Relaxed structures: CoAu2AgIn

In CoAu2AgIn, every Ag atom was replaced by Ni, Cu, Pd or Sn. Each began in the structure of CoAu2AgIn, and the atoms and the lattice relaxed within its symmetry.

CoAu2AgIn (P3m1), spin-polarized, relaxed in PBEsol (VASP):
{"group": "P3m1", "cell": {"a": 4.329, "c": 5.518}, "sites": [["Ag", "1a", 0, 0, 0.3813], ["Au", "1b", "1/3", "2/3", 0.939], ["Au", "1c", "2/3", "1/3", 0.1532], ["Co", "1a", 0, 0, 0.8797], ["In", "1c", "2/3", "1/3", 0.6468]]}

CoAu2PdIn (P3m1), spin-polarized, unstable to distortion according to a learned potential, relaxed in PBEsol (VASP):
{"group": "P3m1", "cell": {"a": 4.298, "c": 5.446}, "sites": [["Au", "1b", "1/3", "2/3", 0.9329], ["Au", "1c", "2/3", "1/3", 0.1471], ["Co", "1a", 0, 0, 0.8916], ["In", "1c", "2/3", "1/3", 0.6347], ["Pd", "1a", 0, 0, 0.3937]]}

CoAu2SnIn (P3m1), spin-polarized, relaxed in PBEsol (VASP):
{"group": "P3m1", "cell": {"a": 4.463, "c": 5.431}, "sites": [["Au", "1b", "1/3", "2/3", 0.9296], ["Au", "1c", "2/3", "1/3", 0.1749], ["Co", "1a", 0, 0, 0.8569], ["In", "1c", "2/3", "1/3", 0.6776], ["Sn", "1a", 0, 0, 0.3611]]}

CoAu2NiIn (P3m1), held on the lattice of CoAu2AgIn, spin-polarized, relaxed in PBEsol (VASP):
{"group": "P3m1", "cell": {"a": 4.329, "c": 5.518}, "sites": [["Au", "1b", "1/3", "2/3", 0.9541], ["Au", "1c", "2/3", "1/3", 0.1636], ["Co", "1a", 0, 0, 0.8692], ["In", "1c", "2/3", "1/3", 0.642], ["Ni", "1a", 0, 0, 0.3712]]}
